Computed properties of Sc3YIn2Ga3Sb9 (P31m)

This crystal was derived from ScInAlN3 (P3m1; itself made from ScN by substitution) by replacing 33.3% of the In by Y in an ordered pattern, then replacing Al by Ga, then replacing N by Sb.

Method
We optimised the atoms and lattice with plane-wave PBEsol in VASP, keeping the symmetry. For comparison we relaxed it with the machine-learned potential MACE-MPA-0.

Computing times, on virtual CPUs of a shared server
Method | k-points | One run
PBEsol (VASP) | 6×6×4 | 3.6 min on 8 CPUs
HSEsol (VASP) | 3×3×2 | 15 min on 16 CPUs
MACE-MPA-0 | n/a | under 1 s on 1 CPU
One run is the wall time to compute the 18-atom cell from scratch, at fixed geometry with those k-points, plus any analysis of its bands, orbitals and charges, which differs between methods.

A machine-learned potential finds that this structure, once disturbed, distorts and gains at least 5 meV per atom. The density of states is a broadened average over interpolated bands, and can be 20% or more from the value at the Fermi level itself.

Structure
{"space_group": "P31m (No. 157)", "abc_angstrom": [6.986, 6.986, 10.854], "angles": [90, 90, 120], "sites": [["Sb", "3c", 0, 0.3572, 0.1808], ["Sb", "1a", 0, 0, 0.5158], ["Sb", "2b", 0.3333, 0.6667, 0.5037], ["Sb", "3c", 0, 0.698, 0.8153], ["Ga", "3c", 0, 0.3543, 0.6562], ["Sc", "3c", 0, 0.6816, 0.3407], ["Y", "1a", 0, 0, 0.0284], ["In", "2b", 0.3333, 0.6667, 0.9848]]}

Stability
At 0 K, MACE-MPA-0 finds a vibration that is very soft or unstable.

Properties
Property | PBEsol | MACE-MPA-0
Formation energy (eV/atom) | −0.312 | −0.310
Volume per atom (Å³) | 25.49 | 26.48
Density of states within 0.4 eV of E_F (states/eV per atom) | 0.55 | n/a

It has no band gap in PBEsol.